Relaxed structures: Hf3TiVN5

One point defect at a time was put into Hf3TiVN5: V vacancy; Hf vacancy (site 2 of 3). The perfect cell has 40 atoms. Its lattice was held, and the atoms relaxed.

Hf3TiVN5 (R3m), relaxed in r2SCAN:
{"group": "R3m", "cell": {"a": 3.126, "c": 37.681}, "sites": [["Hf", "3a", 0, 0, 0.0049], ["Hf", "3a", 0, 0, 0.1966], ["Hf", "3a", 0, 0, 0.6002], ["N", "3a", 0, 0, 0.0992], ["N", "3a", 0, 0, 0.3031], ["N", "3a", 0, 0, 0.4953], ["N", "3a", 0, 0, 0.7047], ["N", "3a", 0, 0, 0.8979], ["Ti", "3a", 0, 0, 0.7946], ["V", "3a", 0, 0, 0.4034]]}

Hf3TiVN5 (R3m), relaxed in PBEsol:
{"group": "R3m", "cell": {"a": 3.102, "c": 37.497}, "sites": [["Hf", "3a", 0, 0, 0.3997], ["Hf", "3a", 0, 0, 0.8036], ["Hf", "3a", 0, 0, 0.9951], ["N", "3a", 0, 0, 0.1019], ["N", "3a", 0, 0, 0.2945], ["N", "3a", 0, 0, 0.5053], ["N", "3a", 0, 0, 0.697], ["N", "3a", 0, 0, 0.9011], ["Ti", "3a", 0, 0, 0.2049], ["V", "3a", 0, 0, 0.5969]]}

A neutral V vacancy in Hf3TiVN5 (R3m), 40-atom cell, relaxed in r2SCAN:
{"group": "R3m", "cell": {"a": 6.251, "c": 37.681}, "sites": [["Hf", "3a", 0, 0, 0.3041], ["Hf", "3a", 0, 0, 0.4957], ["Hf", "3a", 0, 0, 0.8998], ["Hf", "9b", 0.0003, 0.5001, 0.3035], ["Hf", "9b", 0.0004, 0.5002, 0.8998], ["Hf", "9b", 0.1696, 0.3391, 0.8262], ["N", "3a", 0, 0, 0.0052], ["N", "3a", 0, 0, 0.1962], ["N", "3a", 0, 0, 0.4014], ["N", "3a", 0, 0, 0.6022], ["N", "3a", 0, 0, 0.795], ["N", "9b", 0.0019, 0.501, 0.0042], ["N", "9b", 0.0075, 0.5037, 0.4006], ["N", "9b", 0.1669, 0.3338, 0.9355], ["N", "9b", 0.1691, 0.3381, 0.5301], ["N", "9b", 0.1722, 0.3444, 0.1303], ["Ti", "3a", 0, 0, 0.7045], ["Ti", "9b", 0.0097, 0.5048, 0.7077], ["V", "9b", 0.1695, 0.339, 0.4283]]}

A neutral V vacancy in Hf3TiVN5 (R3m), 40-atom cell, relaxed in PBEsol:
{"group": "R3m", "cell": {"a": 6.205, "c": 37.497}, "sites": [["Hf", "3a", 0, 0, 0.0042], ["Hf", "3a", 0, 0, 0.1957], ["Hf", "3a", 0, 0, 0.6005], ["Hf", "9b", 0.0055, 0.5027, 0.0069], ["Hf", "9b", 0.1668, 0.3336, 0.5297], ["Hf", "9b", 0.1669, 0.3337, 0.9337], ["N", "3a", 0, 0, 0.0986], ["N", "3a", 0, 0, 0.3037], ["N", "3a", 0, 0, 0.4942], ["N", "3a", 0, 0, 0.7055], ["N", "3a", 0, 0, 0.8981], ["N", "9b", 0.0005, 0.5002, 0.898], ["N", "9b", 0.0041, 0.502, 0.3032], ["N", "9b", 0.0108, 0.5054, 0.7044], ["N", "9b", 0.1677, 0.3354, 0.8282], ["N", "9b", 0.1707, 0.3414, 0.4323], ["Ti", "3a", 0, 0, 0.7964], ["Ti", "9b", 0.1715, 0.343, 0.1263], ["V", "9b", 0.0052, 0.5026, 0.4039]]}

A neutral Hf vacancy (site 2 of 3) in Hf3TiVN5 (R3m), 40-atom cell, spin-polarized, relaxed in r2SCAN:
{"group": "R3m", "cell": {"a": 6.251, "c": 37.681}, "sites": [["Hf", "3a", 0, 0, 0.4959], ["Hf", "3a", 0, 0, 0.8985], ["Hf", "9b", 0.0014, 0.5007, 0.3039], ["Hf", "9b", 0.0059, 0.503, 0.9015], ["Hf", "9b", 0.1669, 0.3337, 0.8293], ["N", "3a", 0, 0, 0.0038], ["N", "3a", 0, 0, 0.198], ["N", "3a", 0, 0, 0.4], ["N", "3a", 0, 0, 0.6022], ["N", "3a", 0, 0, 0.7964], ["N", "9b", 0, 0.5, 0.7965], ["N", "9b", 0.0031, 0.5016, 0.1982], ["N", "9b", 0.0132, 0.5066, 0.6004], ["N", "9b", 0.1676, 0.3353, 0.7334], ["N", "9b", 0.1724, 0.3447, 0.3383], ["Ti", "3a", 0, 0, 0.7058], ["Ti", "9b", 0.1726, 0.3452, 0.0353], ["V", "3a", 0, 0, 0.0965], ["V", "9b", 0.0005, 0.5003, 0.0964]]}

A neutral Hf vacancy (site 2 of 3) in Hf3TiVN5 (R3m), 40-atom cell, spin-polarized, relaxed in PBEsol:
{"group": "R3m", "cell": {"a": 6.205, "c": 37.497}, "sites": [["Hf", "3a", 0, 0, 0.1016], ["Hf", "3a", 0, 0, 0.5039], ["Hf", "9b", 0.1671, 0.3342, 0.838], ["Hf", "9b", 0.1672, 0.3345, 0.0296], ["Hf", "9b", 0.169, 0.3381, 0.432], ["N", "3a", 0, 0, 0.2062], ["N", "3a", 0, 0, 0.3977], ["N", "3a", 0, 0, 0.6007], ["N", "3a", 0, 0, 0.8025], ["N", "3a", 0, 0, 0.9952], ["N", "9b", 0.0019, 0.501, 0.5987], ["N", "9b", 0.0113, 0.5057, 0.9942], ["N", "9b", 0.1672, 0.3345, 0.5382], ["N", "9b", 0.1675, 0.3351, 0.1356], ["N", "9b", 0.1722, 0.3443, 0.7327], ["Ti", "3a", 0, 0, 0.2921], ["Ti", "9b", 0.0102, 0.5051, 0.2981], ["V", "3a", 0, 0, 0.9054], ["V", "9b", 0.1776, 0.3553, 0.2357]]}
